Relaxed structures: Ba2Fe2OSe2F2

One point defect at a time was put into Ba2Fe2OSe2F2: F vacancy; Fe interstitial. The perfect cell has 36 atoms. Its lattice was held, and the atoms relaxed.

A neutral F vacancy in Ba2Fe2OSe2F2 (I4/mmm), 36-atom cell, spin-polarized, relaxed in r2SCAN:
35
Lattice="-8.3463 0 0 0 8.3463 0 2.0866 2.0866 -9.8676" pbc="T T T"
Fe -4.184 2.088 -9.853
Fe 0.01 2.088 -9.863
Fe -2.084 4.162 -9.861
Fe -4.182 6.257 -9.864
O -2.078 2.076 -9.767
Se -4.178 4.186 -8.099
Se 0.006 4.192 -8.107
Se -4.227 8.332 -8.112
Se 0.054 8.326 -8.121
Ba -2.081 2.015 -6.733
Ba -2.083 6.329 -6.703
Ba -6.265 2.127 -6.494
Ba -6.265 6.219 -6.459
F -4.036 2.225 -4.952
F -2.079 8.35 -5.039
F -0.14 2.226 -4.934
F -4.038 6.125 -4.934
F -0.139 6.123 -4.916
F -6.268 8.355 -4.934
F -6.263 4.166 -4.829
Ba -4.132 8.351 -3.408
Ba -0.041 8.352 -3.374
Ba -4.243 4.17 -3.165
Ba 0.071 4.168 -3.135
Se -2.106 2.081 -1.761
Se -6.245 6.314 -1.755
Se -2.1 6.265 -1.769
Se -6.239 2.033 -1.746
O 0.01 4.164 -0.101
O -0.009 0.009 0
Fe -0.001 2.077 -0.004
O -4.181 4.181 0
Fe -2.075 4.171 -0.007
Fe -4.17 6.268 -0.003
Fe -0.001 6.27 -0.014

A neutral F vacancy in Ba2Fe2OSe2F2 (I4/mmm), 36-atom cell, spin-polarized, relaxed in PBEsol:
35
Lattice="-8.2181 0 0 0 8.2181 0 2.0545 2.0545 -9.7524" pbc="T T T"
Fe -4.119 2.055 -9.736
Fe 0.008 2.055 -9.75
Fe -2.052 4.095 -9.745
Fe -2.051 8.228 -9.75
O -2.047 2.044 -9.58
Se -4.129 4.132 -8.022
Se 0.021 4.137 -8.028
Se -4.178 8.193 -8.031
Se 0.07 8.188 -8.038
Ba -2.048 1.989 -6.679
Ba -2.05 6.228 -6.644
Ba -6.171 2.1 -6.425
Ba -6.17 6.118 -6.374
F -2.044 8.222 -4.996
F -3.967 2.202 -4.902
F -0.146 2.2 -4.876
F -3.965 6.02 -4.876
F -0.148 6.021 -4.85
F -6.176 8.23 -4.876
F -6.167 4.099 -4.756
Ba -4.063 8.225 -3.379
Ba -0.045 8.225 -3.327
Ba -4.173 4.104 -3.109
Ba 0.066 4.103 -3.073
Se -6.134 1.985 -1.714
Se -2.083 2.034 -1.724
Se -6.139 6.233 -1.722
Se -2.078 6.184 -1.73
O 0.01 4.101 -0.173
O -0.008 0.008 0
Fe 0 2.047 -0.003
Fe -6.173 4.106 -0.003
O -4.116 4.116 0
Fe -2.041 4.107 -0.007
Fe -0.001 6.173 -0.016

A neutral Fe interstitial in Ba2Fe2OSe2F2 (I4/mmm), 36-atom cell, spin-polarized, relaxed in r2SCAN:
37
Lattice="-8.3463 0 0 0 8.3463 0 2.0866 2.0866 -9.8676" pbc="T T T"
Fe 2.079 4.162 -9.86
Fe -4.185 10.425 -9.86
O -2.092 6.254 -9.784
Se -4.214 4.132 -8.103
Se 0.036 4.133 -8.125
Se -4.213 8.382 -8.125
Se 0.032 8.378 -8.148
Ba -2.091 6.255 -7.037
Ba -6.27 2.077 -6.498
Ba -2.082 2.083 -6.506
Ba -6.263 6.264 -6.506
F -4.154 2.073 -4.916
F -0.023 2.077 -4.883
F -6.274 4.192 -4.916
F -2.074 4.316 -4.923
F -4.03 6.272 -4.923
F -0.124 6.257 -4.91
F -2.089 8.223 -4.91
F -6.269 8.323 -4.883
Fe -2.051 6.296 -4.106
Ba -4.224 4.122 -3.294
Ba 0.065 4.11 -3.219
Ba -4.236 8.411 -3.219
Ba 0.079 8.426 -3.184
Se -2.104 2.101 -1.759
Se -6.245 6.242 -1.759
Se -6.239 2.107 -1.709
Se -2.119 6.228 -1.724
O -0.001 8.345 -0.117
Fe -2.085 0.012 -0.012
Fe -4.16 2.06 -0.002
Fe -6.287 4.186 -0.002
Fe -2.061 4.153 -0.015
O 0.005 4.163 -0.029
Fe -8.334 6.262 -0.012
Fe -4.194 6.285 -0.015
O -4.183 8.351 -0.029

A neutral Fe interstitial in Ba2Fe2OSe2F2 (I4/mmm), 36-atom cell, spin-polarized, relaxed in PBEsol:
37
Lattice="-8.2181 0 0 0 8.2181 0 2.0545 2.0545 -9.7524" pbc="T T T"
Fe -2.012 4.079 -9.751
Fe -4.139 6.207 -9.751
Fe 2.037 4.092 -9.742
O -2.059 6.159 -9.66
Fe -4.126 10.255 -9.742
Se 0.041 8.26 -8.089
Se -4.159 4.059 -8.026
Se 0.046 4.061 -8.04
Se -4.157 8.264 -8.04
Ba -2.058 6.16 -6.985
Ba -6.175 2.043 -6.403
Ba -2.05 2.05 -6.441
Ba -6.168 6.168 -6.441
F -4.084 2.039 -4.85
F -6.179 4.134 -4.85
F -2.048 4.246 -4.865
F -3.972 6.17 -4.865
F -0.032 2.046 -4.816
F -0.12 6.161 -4.846
F -2.057 8.098 -4.846
F -6.172 8.186 -4.816
Fe -2.028 6.19 -4.078
Ba -4.164 4.055 -3.223
Ba 0.063 4.046 -3.147
Ba -4.172 8.281 -3.147
Ba 0.079 8.297 -3.11
Se -6.137 2.081 -1.66
Se -2.075 2.073 -1.729
Se -6.145 6.143 -1.729
Se -2.088 6.13 -1.724
O -0.005 8.213 -0.179
O -0.002 4.102 -0.051
O -4.116 8.216 -0.051
Fe -2.053 0.048 -0.011
Fe -2.034 4.072 -0.018
Fe -8.171 6.165 -0.011
Fe -4.146 6.184 -0.018
